Relaxed structures: VTe2

In a sheet of VTe2, every Te atom was replaced by S or Se. Each began in the structure of VTe2, and the atoms and the in-plane lattice relaxed within its symmetry.

A sheet of VS2, spin-polarized, relaxed in LDA (Quantum ESPRESSO):
3
Lattice="3.0901 0 0 -1.545 2.6761 0 0 0 16.0241" pbc="T T F"
S 1.545 0.892 6.548
V 0 0 8.012
S 0 1.784 9.476

A sheet of VS2, spin-polarized, relaxed in r2SCAN (VASP):
3
Lattice="3.2631 0 0 -1.6316 2.826 0 0 0 16.0241" pbc="T T F"
S 1.632 0.942 6.587
V 0 0 8.012
S 0 1.884 9.437

A sheet of VSe2, spin-polarized, relaxed in LDA (Quantum ESPRESSO) (doubtful):
3
Lattice="3.2244 0 0 -1.6122 2.7924 0 0 0 16.2072" pbc="T T F"
Se 1.612 0.931 6.53
V 0 0 8.104
Se 0 1.862 9.677
